Computed properties of Tl2InCl3 (Cmmm)

This crystal was derived from Tl2InBr3 (Cmmm; itself made from TlBr by substitution) by replacing Br by Cl.

Quantum ESPRESSO relaxed the cell in PBEsol, with GBRV 1.5 ultrasoft PBEsol pseudopotentials, cutoffs of 50 Ry for the orbitals and 400 Ry for the density, and Gaussian smearing of 0.02 eV. That geometry also served for the hybrid HSE06@PBE (GPAW). A copy was also relaxed with the machine-learned potential PET-MAD-S 1.6.

Computing times, on virtual CPUs of a shared server
Method | k-points | One run
PBEsol (Quantum ESPRESSO) | 5×5×7 | 1.9 min on 4 CPUs
HSE06@PBE (GPAW) | 3×3×4 | not given
PET-MAD-S 1.6 | n/a | under 1 s on 1 CPU
One run is the wall time to compute the 6-atom cell from scratch, at fixed geometry with those k-points, plus any analysis of its bands, orbitals and charges, which differs between methods.

A machine-learned potential finds that this structure, once disturbed, distorts and gains at least 23 meV per atom. Spin-orbit coupling is left out of the properties listed below, though the crystal holds Tl.

The crystal is orthorhombic (Cmmm). Its primitive cell in extended XYZ format, in Å:
6
Lattice="2.6565 -7.9665 0 2.6565 7.9665 0 0 0 3.752" pbc="T T T"
Cl 2.657 5.323 1.876
Cl 2.657 0 1.876
Cl 2.657 -5.323 1.876
In 0 0 0
Tl 2.657 2.646 0
Tl 2.657 -2.646 0

Property | PBEsol | HSE06@PBE | PET-MAD-S 1.6
Band gap (eV) | 1.31 | 2.04 | n/a
Formation energy (eV/atom) | −0.903 | n/a | −1.110
Volume per atom (Å³) | 26.47 | n/a | 28.09

In PBEsol the gap is nearly direct; the valence edge is mainly Cl p and In s; the conduction edge is mainly Tl p and In p.

At 0 K, PET-MAD-S 1.6 finds it unstable, with imaginary vibration at the zone centre (down to 39i cm⁻¹).